YVB4 (Pbam)

The starting structure is Materials Project mp-1191641.

VASP relaxed the atoms and the lattice in PBE, with PBE PAW potentials (B, V_pv, Y_sv), a 520 eV cutoff, Gaussian smearing of 0.1 eV and 5×2×8 k-points along the computed cell's own vectors. The spins are collinear and spin–orbit coupling is left out, so no moment has an orbital part. An atom's moment is the part within a sphere round it, so the atoms' moments needn't add up to the cell's.

Computing times, on virtual CPUs of a shared Intel Xeon server
Method | k-points | Work | Runs | Total CPU time
PBE (VASP) | 5×2×8 | 1 cell of 24 atoms, relaxed | 4 | 1.7 h
A total includes any relaxation, mostly from another method's geometry, and further runs for band edges, spin states, other properties or references, whose cells and meshes can differ.

The PBE formation energy is against the pure elements, each relaxed by the same method, and has no fitted corrections. In a test on known compounds, such values lay typically 0.05 eV per atom from measured enthalpies, and over 0.18 in one case of ten. It doesn't show whether the crystal is stable against other compounds.

The crystal is orthorhombic, Pbam (No. 55), with a = 6.006 Å, b = 11.629 Å, c = 3.444 Å. These and the sites are of the conventional cell, and the computed one has 24 atoms.

Element | Site | Position | Spin moment in PBE (μB)
B | 4h | 0.2859, 0.3144, 1/2 | 0.00
B | 4h | 0.3642, 0.4675, 1/2 | 0.00
B | 4h | 0.3854, 0.0473, 1/2 | 0.00
B | 4h | 0.4768, 0.1922, 1/2 | 0.00
V | 4g | 0.1272, 0.4170, 0 | 0.00
Y | 4g | 0.1240, 0.1515, 0 | 0.00

Net spin moment of the 24-atom cell: PBE gives 0.00 μB
Formation energy: PBE gives −0.713 eV/atom
Volume: PBE gives 10.02 Å³ per atom

In PBE the state given has no atom with a moment of 0.1 μB or more, and no gap or one of under 0.1 eV. Its spins started with sizes of 2.5 μB on V. The crystal was first relaxed from a start with parallel spins, and two other patterns of signs were then tried at that geometry. Both ended with much the same moments as the first. An order that wasn't tried may lie lower. The relaxation kept the symmetry of the atoms and their starting spins. Any distortions of under 0.02 Å were then averaged out.